Relaxed structures: Mg2AgF5

In Mg2AgF5, a fraction x of the Mg atoms was replaced by Zn. Every composition used one cell of 16 atoms with 4 of these sites, and the atoms and the lattice relaxed.

Mg2AgF5 (Cmcm), relaxed in LDA (SIESTA):
{"group": "Cmcm", "cell": {"a": 3.862, "b": 10.054, "c": 9.842}, "sites": [["Ag", "4c", 0, 0.0679, 0.75], ["F", "4c", 0, 0.3048, 0.75], ["F", "8f", 0, 0.1745, 0.0318], ["F", "8f", 0, 0.4545, 0.1161], ["Mg", "8f", 0, 0.3572, 0.5603]]}

Mg3ZnAg2F10 (Cm), relaxed in PBEsol (our DFT code):
{"group": "Cm", "cell": {"a": 10.302, "b": 3.9, "c": 10.031, "beta": 90.33}, "sites": [["Ag", "2a", 0.0711, 0, 0.7505], ["Ag", "2a", 0.4273, 0.5, 0.2489], ["F", "2a", 0.0445, 0.5, 0.6138], ["F", "2a", 0.0483, 0.5, 0.8848], ["F", "2a", 0.1722, 0, 0.0379], ["F", "2a", 0.1771, 0, 0.4668], ["F", "2a", 0.1932, 0.5, 0.2519], ["F", "2a", 0.3066, 0, 0.7467], ["F", "2a", 0.3199, 0.5, 0.969], ["F", "2a", 0.3242, 0.5, 0.5327], ["F", "2a", 0.4565, 0, 0.3851], ["F", "2a", 0.4566, 0, 0.1148], ["Mg", "2a", 0.1427, 0.5, 0.0625], ["Mg", "2a", 0.1429, 0.5, 0.4402], ["Mg", "2a", 0.3585, 0, 0.5577], ["Zn", "2a", 0.3583, 0, 0.9367]]}

Mg3ZnAg2F10 (Cm), relaxed in r2SCAN (our DFT code):
{"group": "Cm", "cell": {"a": 10.188, "b": 3.911, "c": 10.032, "beta": 90.36}, "sites": [["Ag", "2a", 0.0669, 0, 0.7508], ["Ag", "2a", 0.4317, 0.5, 0.2489], ["F", "2a", 0.0454, 0.5, 0.6132], ["F", "2a", 0.0495, 0.5, 0.8857], ["F", "2a", 0.171, 0, 0.0393], ["F", "2a", 0.1762, 0, 0.466], ["F", "2a", 0.1925, 0.5, 0.2521], ["F", "2a", 0.3076, 0, 0.7459], ["F", "2a", 0.3205, 0.5, 0.9683], ["F", "2a", 0.3252, 0.5, 0.5331], ["F", "2a", 0.4557, 0, 0.3857], ["F", "2a", 0.4559, 0, 0.1141], ["Mg", "2a", 0.1429, 0.5, 0.0628], ["Mg", "2a", 0.1432, 0.5, 0.4404], ["Mg", "2a", 0.3582, 0, 0.5572], ["Zn", "2a", 0.3575, 0, 0.9366]]}

Mg3ZnAg2F10 (Cm), relaxed in LDA (SIESTA):
{"group": "Cm", "cell": {"a": 10.079, "b": 3.875, "c": 9.852, "beta": 90.29}, "sites": [["Ag", "2a", 0.0664, 0, 0.7505], ["Ag", "2a", 0.4318, 0.5, 0.2485], ["F", "2a", 0.045, 0.5, 0.616], ["F", "2a", 0.0498, 0.5, 0.8828], ["F", "2a", 0.1711, 0, 0.0348], ["F", "2a", 0.1742, 0, 0.4688], ["F", "2a", 0.1958, 0.5, 0.2518], ["F", "2a", 0.3036, 0, 0.7471], ["F", "2a", 0.3239, 0.5, 0.9717], ["F", "2a", 0.3259, 0.5, 0.531], ["F", "2a", 0.4549, 0, 0.383], ["F", "2a", 0.4558, 0, 0.1166], ["Mg", "2a", 0.1425, 0.5, 0.4404], ["Mg", "2a", 0.1434, 0.5, 0.062], ["Mg", "2a", 0.3577, 0, 0.5578], ["Zn", "2a", 0.3582, 0, 0.9371]]}

MgZnAgF5 (Cmc21), relaxed in PBEsol (our DFT code):
{"group": "Cmc2_1", "cell": {"a": 3.914, "b": 10.349, "c": 10.042}, "sites": [["Ag", "4a", 0, 0.0717, 0.2507], ["F", "4a", 0, 0.1717, 0.9636], ["F", "4a", 0, 0.18, 0.5301], ["F", "4a", 0, 0.306, 0.2512], ["F", "4a", 0, 0.4523, 0.6162], ["F", "4a", 0, 0.457, 0.8856], ["Mg", "4a", 0, 0.3581, 0.4404], ["Zn", "4a", 0, 0.3584, 0.0623]]}

MgZnAgF5 (Cmc21), relaxed in r2SCAN (our DFT code):
{"group": "Cmc2_1", "cell": {"a": 3.927, "b": 10.235, "c": 10.046}, "sites": [["Ag", "4a", 0, 0.0674, 0.7496], ["F", "4a", 0, 0.1703, 0.0374], ["F", "4a", 0, 0.1794, 0.4691], ["F", "4a", 0, 0.3068, 0.7483], ["F", "4a", 0, 0.4512, 0.3846], ["F", "4a", 0, 0.4563, 0.1138], ["Mg", "4a", 0, 0.3579, 0.5595], ["Zn", "4a", 0, 0.3576, 0.9377]]}

MgZnAgF5 (Cmc21), relaxed in LDA (SIESTA):
{"group": "Cmc2_1", "cell": {"a": 3.89, "b": 10.097, "c": 9.858}, "sites": [["Ag", "4a", 0, 0.0664, 0.7491], ["F", "4a", 0, 0.1709, 0.0342], ["F", "4a", 0, 0.1754, 0.4721], ["F", "4a", 0, 0.3029, 0.7491], ["F", "4a", 0, 0.4503, 0.3818], ["F", "4a", 0, 0.4565, 0.1165], ["Mg", "4a", 0, 0.3568, 0.5595], ["Zn", "4a", 0, 0.3587, 0.9378]]}

MgZn3Ag2F10 (Cm), relaxed in PBEsol (our DFT code):
{"group": "Cm", "cell": {"a": 10.375, "b": 3.934, "c": 10.056, "beta": 90.26}, "sites": [["Ag", "2a", 0.0718, 0, 0.2502], ["Ag", "2a", 0.4298, 0.5, 0.7491], ["F", "2a", 0.0419, 0.5, 0.1154], ["F", "2a", 0.046, 0.5, 0.3829], ["F", "2a", 0.1754, 0, 0.5332], ["F", "2a", 0.179, 0, 0.9709], ["F", "2a", 0.1958, 0.5, 0.7521], ["F", "2a", 0.3049, 0, 0.2469], ["F", "2a", 0.3238, 0.5, 0.4667], ["F", "2a", 0.3278, 0.5, 0.0354], ["F", "2a", 0.4526, 0, 0.8841], ["F", "2a", 0.4537, 0, 0.6157], ["Mg", "2a", 0.3576, 0, 0.0588], ["Zn", "2a", 0.1408, 0.5, 0.9406], ["Zn", "2a", 0.1413, 0.5, 0.562], ["Zn", "2a", 0.3579, 0, 0.436]]}

MgZn3Ag2F10 (Cm), relaxed in r2SCAN (our DFT code):
{"group": "Cm", "cell": {"a": 10.256, "b": 3.951, "c": 10.065, "beta": 90.28}, "sites": [["Ag", "2a", 0.0671, 0, 0.2504], ["Ag", "2a", 0.4344, 0.5, 0.7491], ["F", "2a", 0.0426, 0.5, 0.1149], ["F", "2a", 0.0471, 0.5, 0.3836], ["F", "2a", 0.1743, 0, 0.5345], ["F", "2a", 0.1782, 0, 0.9704], ["F", "2a", 0.1949, 0.5, 0.7523], ["F", "2a", 0.3054, 0, 0.2462], ["F", "2a", 0.325, 0.5, 0.4649], ["F", "2a", 0.3293, 0.5, 0.0366], ["F", "2a", 0.4514, 0, 0.8848], ["F", "2a", 0.4524, 0, 0.615], ["Mg", "2a", 0.3573, 0, 0.0586], ["Zn", "2a", 0.1416, 0.5, 0.9409], ["Zn", "2a", 0.142, 0.5, 0.5621], ["Zn", "2a", 0.3571, 0, 0.4356]]}

MgZn3Ag2F10 (Cm), relaxed in LDA (SIESTA):
{"group": "Cm", "cell": {"a": 10.108, "b": 3.909, "c": 9.865, "beta": 90.27}, "sites": [["Ag", "2a", 0.066, 0, 0.2504], ["Ag", "2a", 0.4356, 0.5, 0.7485], ["F", "2a", 0.043, 0.5, 0.1175], ["F", "2a", 0.048, 0.5, 0.3812], ["F", "2a", 0.173, 0, 0.5306], ["F", "2a", 0.1748, 0, 0.9725], ["F", "2a", 0.1992, 0.5, 0.7521], ["F", "2a", 0.3018, 0, 0.2472], ["F", "2a", 0.3276, 0.5, 0.4697], ["F", "2a", 0.3292, 0.5, 0.0334], ["F", "2a", 0.451, 0, 0.8818], ["F", "2a", 0.4527, 0, 0.6177], ["Mg", "2a", 0.3567, 0, 0.0586], ["Zn", "2a", 0.141, 0.5, 0.9404], ["Zn", "2a", 0.1427, 0.5, 0.5621], ["Zn", "2a", 0.3576, 0, 0.4362]]}

Zn2AgF5 (Cmcm), relaxed in PBEsol (our DFT code):
{"group": "Cmcm", "cell": {"a": 3.957, "b": 10.4, "c": 10.062}, "sites": [["Ag", "4c", 0, 0.0701, 0.75], ["F", "4c", 0, 0.3031, 0.75], ["F", "8f", 0, 0.1754, 0.0321], ["F", "8f", 0, 0.4545, 0.1167], ["Zn", "8f", 0, 0.3584, 0.561]]}

Zn2AgF5 (Cmcm), relaxed in r2SCAN (our DFT code):
{"group": "Cmcm", "cell": {"a": 3.977, "b": 10.273, "c": 10.074}, "sites": [["Ag", "4c", 0, 0.0648, 0.25], ["F", "4c", 0, 0.3036, 0.25], ["F", "8f", 0, 0.1741, 0.5336], ["F", "8f", 0, 0.4533, 0.6161], ["Zn", "8f", 0, 0.3576, 0.061]]}

Zn2AgF5 (Cmcm), relaxed in LDA (SIESTA):
{"group": "Cmcm", "cell": {"a": 3.93, "b": 10.113, "c": 9.867}, "sites": [["Ag", "4c", 0, 0.0637, 0.75], ["F", "4c", 0, 0.2997, 0.75], ["F", "8f", 0, 0.1722, 0.0298], ["F", "8f", 0, 0.4529, 0.1187], ["Zn", "8f", 0, 0.3576, 0.5611]]}
